Ba2C2I (C2/c)

The starting structure is a calculated one from the Open Quantum Materials Database.

r2SCAN: meta-GGA DFT (VASP), gave the structure
PBEsol: plane-wave DFT (GPAW), relaxed for itself
SevenNet-0: machine-learned potential, relaxed for itself

Computing times, on virtual CPUs of a shared Intel Xeon server
Method | k-points | One run
r2SCAN (VASP) | 7×4×7 | not given
r2SCAN (GPAW) | 7×4×7 | 9.7 min on 8 CPUs
PBEsol (GPAW) | 7×4×7 | 4.2 min on 6 CPUs
HSE06 (VASP) | 8×4×8 | not given
SevenNet-0 | n/a | under 1 s on 1 CPU
One run is the wall time to compute the 10-atom cell from scratch, at fixed geometry with those k-points, plus any analysis of its bands, orbitals and charges, which differs between methods. HSE06 (VASP) takes its exact exchange from every second k-point along each axis.

The formation energy's elemental references include diamond-cubic C and the I2 molecule. The density of states is a broadened average over interpolated bands, and can be 20% or more from the value at the Fermi level itself.

The crystal is monoclinic (C2/c). Its primitive cell in JSON:
{"lattice_angstrom": [[4.7175, -0.087, 0.0967], [0.1448, 7.9062, 0.0445], [2.2197, 1.5248, 8.2382]], "species": ["C", "C", "C", "C", "I", "I", "Ba", "Ba", "Ba", "Ba"], "fractional": [[0.1212, 0.9724, 0.4616], [0.8788, 0.0276, 0.5384], [0.4172, 0.4724, 0.4616], [0.5828, 0.5276, 0.5384], [0.2956, 0.75, 0.0], [0.7044, 0.25, 0.0], [0.0434, 0.3563, 0.3004], [0.9566, 0.6437, 0.6996], [0.3438, 0.1437, 0.6996], [0.6562, 0.8563, 0.3004]]}

Property | Method and value
Formation energy (eV/atom) | r2SCAN gives −0.874, PBEsol gives −0.633, SevenNet-0 gives −0.836
Volume per atom (Å³) | r2SCAN gives 30.54, PBEsol gives 29.20, SevenNet-0 gives 32.86
Bulk modulus (GPa) | SevenNet-0 gives 26
Density of states at E_F (states/eV per atom) | r2SCAN gives 0.45, PBEsol gives 0.43

It has no band gap in r2SCAN, and the states at the Fermi level are mainly Ba d and C p. It has none in HSE06 either.

At 0 K, SevenNet-0 finds no imaginary vibration in a supercell of 80 atoms.